Relaxed structures from a DFT study of Ru on W's site in WS2 (P63/mmc)

They can include metastable forms and reference structures, such as a clean host or a free molecule. Learned potentials proposed many of the starting structures, and made any amorphous part.

A periodic cell (RuS36W17, charge -2), relaxed in DD-RSH-CAM:
54
Lattice="9.5115 0 0 4.7557 8.2372 0 0 0 12.4942" pbc="T T T"
S 9.443 3.871 1.359
S 6.245 3.677 1.528
S 7.93 6.442 1.543
S 1.62 0.839 1.634
S 4.764 0.896 1.561
S 3.108 3.611 1.568
S 4.762 6.443 1.607
S 11.137 6.446 1.554
S 8.007 1.072 1.687
W 7.843 4.582 3.017
W 11.015 4.56 3.041
W 3.165 1.75 3.148
W 6.272 1.889 3.115
W 4.697 4.567 3.107
W 9.535 7.294 3.107
W 12.667 7.366 3.134
W 6.43 7.279 3.182
Ru 9.724 1.381 3.34
S 9.451 3.497 4.448
S 3.084 3.649 4.633
S 6.295 3.697 4.638
S 11.104 6.36 4.637
S 4.797 0.884 4.687
S 7.895 0.94 4.686
S 8 6.309 4.668
S 4.738 6.391 4.675
S 1.798 0.763 4.836
S 3.17 1.826 7.827
S 6.335 1.826 7.827
S 9.507 1.826 7.822
S 4.748 4.571 7.824
S 7.921 4.566 7.825
S 11.088 4.569 7.824
S 6.336 7.309 7.827
S 9.507 7.316 7.827
S 12.674 7.316 7.824
W 1.585 0.912 9.374
W 4.757 0.914 9.38
W 7.926 0.914 9.376
W 3.167 3.66 9.377
W 6.339 3.659 9.377
W 9.51 3.659 9.381
W 4.752 6.405 9.377
W 7.925 6.401 9.378
W 11.096 6.403 9.379
S 3.163 1.823 10.93
S 6.339 1.823 10.933
S 9.508 1.822 10.93
S 4.746 4.572 10.929
S 7.92 4.569 10.932
S 11.091 4.569 10.934
S 6.335 7.315 10.928
S 9.507 7.313 10.931
S 12.677 7.319 10.931

A periodic cell (RuS36W17, charge -1, net moment 1 μB), relaxed in DD-RSH-CAM:
54
Lattice="9.5115 0 0 4.7557 8.2372 0 0 0 12.4942" pbc="T T T"
S 4.778 0.885 1.546
S 6.26 3.683 1.54
S 9.458 3.708 1.503
S 7.942 6.397 1.545
S 1.672 0.84 1.567
S 7.974 1.009 1.642
S 3.12 3.63 1.573
S 4.749 6.437 1.586
S 11.113 6.406 1.567
W 3.186 1.761 3.122
W 6.266 1.888 3.108
W 4.703 4.577 3.11
W 7.828 4.572 3.078
W 11.037 4.554 3.092
W 6.404 7.294 3.138
W 9.527 7.293 3.111
W 12.666 7.35 3.118
Ru 9.746 1.555 3.199
S 9.459 3.542 4.547
S 7.953 0.986 4.611
S 3.112 3.642 4.645
S 1.734 0.807 4.748
S 4.791 0.885 4.683
S 6.279 3.69 4.66
S 7.963 6.349 4.672
S 4.739 6.416 4.659
S 11.104 6.382 4.65
S 3.163 1.823 7.816
S 6.332 1.824 7.815
S 9.503 1.823 7.813
S 4.744 4.569 7.815
S 7.918 4.566 7.815
S 11.085 4.567 7.814
S 6.333 7.311 7.816
S 9.504 7.314 7.816
S 12.671 7.315 7.813
W 1.582 0.911 9.363
W 4.753 0.912 9.366
W 7.923 0.912 9.364
W 3.164 3.658 9.365
W 6.337 3.657 9.365
W 9.507 3.656 9.367
W 4.75 6.404 9.364
W 7.923 6.4 9.366
W 11.093 6.401 9.366
S 3.161 1.821 10.915
S 6.334 1.822 10.917
S 9.504 1.82 10.916
S 4.744 4.569 10.915
S 7.918 4.566 10.918
S 11.086 4.567 10.92
S 6.332 7.312 10.914
S 9.503 7.312 10.915
S 12.672 7.316 10.917

A periodic cell (RuS36W17, net moment 2 μB), relaxed in DD-RSH-CAM:
54
Lattice="9.5115 0 0 4.7557 8.2372 0 0 0 12.4942" pbc="T T T"
S 4.765 0.912 1.552
S 7.947 0.913 1.602
S 1.525 0.961 1.645
S 3.194 3.664 1.575
S 6.379 3.655 1.579
S 9.533 3.7 1.581
S 4.774 6.393 1.569
S 7.946 6.426 1.559
S 11.104 6.418 1.565
W 3.217 1.832 3.123
W 6.331 1.811 3.123
Ru 9.434 1.921 3.122
W 4.783 4.564 3.123
W 7.954 4.611 3.123
W 11.134 4.6 3.123
W 6.353 7.286 3.123
W 9.517 7.334 3.123
W 12.693 7.278 3.123
S 7.947 0.912 4.644
S 1.526 0.96 4.602
S 4.764 0.911 4.694
S 3.194 3.664 4.671
S 6.38 3.655 4.667
S 9.533 3.699 4.664
S 4.774 6.392 4.676
S 7.946 6.426 4.687
S 11.105 6.417 4.681
S 3.184 1.835 7.819
S 6.355 1.836 7.819
S 9.525 1.837 7.82
S 4.77 4.581 7.82
S 7.94 4.582 7.82
S 11.111 4.582 7.82
S 6.355 7.329 7.819
S 9.525 7.328 7.82
S 12.696 7.328 7.819
W 1.603 0.926 9.37
W 4.774 0.926 9.37
W 7.946 0.926 9.37
W 3.19 3.67 9.37
W 6.36 3.671 9.37
W 9.53 3.671 9.37
W 4.775 6.417 9.37
W 7.945 6.417 9.37
W 11.116 6.417 9.37
S 3.184 1.835 10.921
S 6.355 1.835 10.921
S 9.525 1.836 10.921
S 4.77 4.581 10.92
S 7.94 4.582 10.92
S 11.111 4.582 10.92
S 6.355 7.328 10.921
S 9.526 7.327 10.92
S 12.697 7.327 10.921
